Relaxed structures: HfTiN2

Biaxial strain was applied to HfTiN2 in the (001) plane. Positive strain is tensile. Indices refer to the conventional cell of the ordered crystal (Pmmn). On the cubic axes of the simpler crystal in which Ti and Hf aren't told apart, (001) is of the type {110}. The atoms and the rest of the lattice relaxed, so that the only stress is the imposed one.

HfTiN2 (Pmmn), -1% biaxial strain in the (001) plane, relaxed in PBE:
{"group": "Pmmn", "origin": 2, "cell": {"a": 3.099, "b": 4.375, "c": 6.277}, "sites": [["Hf", "2a", 0.25, 0.25, 0.6353], ["N", "2b", 0.25, 0.75, 0.1172], ["N", "2b", 0.25, 0.75, 0.629], ["Ti", "2a", 0.25, 0.25, 0.1154]]}

HfTiN2 (Pmmn), -2% biaxial strain in the (001) plane, relaxed in PBE:
{"group": "Pmmn", "origin": 2, "cell": {"a": 3.068, "b": 4.331, "c": 6.322}, "sites": [["Hf", "2a", 0.25, 0.25, 0.6356], ["N", "2b", 0.25, 0.75, 0.1168], ["N", "2b", 0.25, 0.75, 0.6295], ["Ti", "2a", 0.25, 0.25, 0.1149]]}

HfTiN2 (Pmmn), -3% biaxial strain in the (001) plane, relaxed in PBE:
{"group": "Pmmn", "origin": 2, "cell": {"a": 3.036, "b": 4.287, "c": 6.371}, "sites": [["Hf", "2a", 0.25, 0.25, 0.6358], ["N", "2b", 0.25, 0.75, 0.1162], ["N", "2b", 0.25, 0.75, 0.6302], ["Ti", "2a", 0.25, 0.25, 0.1143]]}

HfTiN2 (Pmmn), -3% biaxial strain in the (001) plane, other dimensions held, relaxed in PBE:
{"group": "Pmmn", "origin": 2, "cell": {"a": 3.036, "b": 4.287, "c": 6.235}, "sites": [["Hf", "2a", 0.25, 0.25, 0.6346], ["N", "2b", 0.25, 0.75, 0.1155], ["N", "2b", 0.25, 0.75, 0.631], ["Ti", "2a", 0.25, 0.25, 0.1167]]}
